Relaxed structures: Cu7Sn3

A uniaxial stress strained Cu7Sn3 along [001]. Positive strain is tensile. Indices refer to the conventional cell of the ordered crystal (C2/m). On the cubic axes of the simpler crystal in which Cu and Sn aren't told apart, [001] is of the type <110>. The atoms and the rest of the lattice relaxed, so that the only stress is the imposed one.

Cu7Sn3 (C2/m), relaxed in r2SCAN:
{"group": "C2/m", "cell": {"a": 14.321, "b": 3.904, "c": 5.445, "beta": 102.36}, "sites": [["Cu", "2a", 0, 0, 0], ["Cu", "4i", 0.0929, 0.5, 0.811], ["Cu", "4i", 0.0965, 0.5, 0.3105], ["Cu", "4i", 0.1981, 0, 0.6139], ["Sn", "2c", 0, 0, 0.5], ["Sn", "4i", 0.1913, 0, 0.1251]]}

Cu7Sn3 (C2/m), -1.5% uniaxial strain along [001], relaxed in r2SCAN:
{"group": "C2/m", "cell": {"a": 14.441, "b": 3.917, "c": 5.364, "beta": 101.89}, "sites": [["Cu", "2a", 0, 0, 0], ["Cu", "4i", 0.0914, 0.5, 0.8105], ["Cu", "4i", 0.0969, 0.5, 0.3122], ["Cu", "4i", 0.1989, 0, 0.6154], ["Sn", "2c", 0, 0, 0.5], ["Sn", "4i", 0.19, 0, 0.1223]]}

Cu7Sn3 (C2/m), -1.5% uniaxial strain along [001], relaxed in PBEsol:
{"group": "C2/m", "cell": {"a": 14.38, "b": 3.895, "c": 5.331, "beta": 101.88}, "sites": [["Cu", "2a", 0, 0, 0], ["Cu", "4i", 0.0911, 0.5, 0.8103], ["Cu", "4i", 0.0978, 0.5, 0.3142], ["Cu", "4i", 0.1989, 0, 0.6152], ["Sn", "2c", 0, 0, 0.5], ["Sn", "4i", 0.1898, 0, 0.1213]]}

Cu7Sn3 (C2/m), +1.5% uniaxial strain along [001], relaxed in r2SCAN:
{"group": "C2/m", "cell": {"a": 14.19, "b": 3.887, "c": 5.527, "beta": 102.79}, "sites": [["Cu", "2a", 0, 0, 0], ["Cu", "4i", 0.0944, 0.5, 0.8111], ["Cu", "4i", 0.0962, 0.5, 0.3084], ["Cu", "4i", 0.198, 0, 0.6099], ["Sn", "2c", 0, 0, 0.5], ["Sn", "4i", 0.1926, 0, 0.1269]]}

Cu7Sn3 (C2/m), +1.5% uniaxial strain along [001], relaxed in PBEsol:
{"group": "C2/m", "cell": {"a": 14.134, "b": 3.864, "c": 5.493, "beta": 102.74}, "sites": [["Cu", "2a", 0, 0, 0], ["Cu", "4i", 0.0942, 0.5, 0.8104], ["Cu", "4i", 0.0968, 0.5, 0.3099], ["Cu", "4i", 0.198, 0, 0.6102], ["Sn", "2c", 0, 0, 0.5], ["Sn", "4i", 0.1923, 0, 0.1262]]}

Cu7Sn3 (C2/m), +3% uniaxial strain along [001], relaxed in r2SCAN:
{"group": "C2/m", "cell": {"a": 14.049, "b": 3.874, "c": 5.609, "beta": 103.07}, "sites": [["Cu", "2a", 0, 0, 0], ["Cu", "4i", 0.0955, 0.5, 0.8111], ["Cu", "4i", 0.0959, 0.5, 0.3061], ["Cu", "4i", 0.1983, 0, 0.6049], ["Sn", "2c", 0, 0, 0.5], ["Sn", "4i", 0.1939, 0, 0.1283]]}

Cu7Sn3 (C2/m), +3% uniaxial strain along [001], relaxed in PBEsol:
{"group": "C2/m", "cell": {"a": 13.991, "b": 3.852, "c": 5.574, "beta": 103.09}, "sites": [["Cu", "2a", 0, 0, 0], ["Cu", "4i", 0.0954, 0.5, 0.8103], ["Cu", "4i", 0.0964, 0.5, 0.3071], ["Cu", "4i", 0.1983, 0, 0.6053], ["Sn", "2c", 0, 0, 0.5], ["Sn", "4i", 0.1936, 0, 0.1276]]}

Cu7Sn3 (C2/m), +3% uniaxial strain along [001], other dimensions held, relaxed in r2SCAN:
{"group": "C2/m", "cell": {"a": 14.342, "b": 3.903, "c": 5.609, "beta": 102.71}, "sites": [["Cu", "2a", 0, 0, 0], ["Cu", "4i", 0.0938, 0.5, 0.8117], ["Cu", "4i", 0.0955, 0.5, 0.3062], ["Cu", "4i", 0.1976, 0, 0.6083], ["Sn", "2c", 0, 0, 0.5], ["Sn", "4i", 0.1926, 0, 0.1277]]}

Cu7Sn3 (C2/m), +3% uniaxial strain along [001], other dimensions held, relaxed in PBEsol:
{"group": "C2/m", "cell": {"a": 14.28, "b": 3.883, "c": 5.574, "beta": 102.69}, "sites": [["Cu", "2a", 0, 0, 0], ["Cu", "4i", 0.0936, 0.5, 0.8109], ["Cu", "4i", 0.0963, 0.5, 0.3083], ["Cu", "4i", 0.1975, 0, 0.6089], ["Sn", "2c", 0, 0, 0.5], ["Sn", "4i", 0.1923, 0, 0.1272]]}
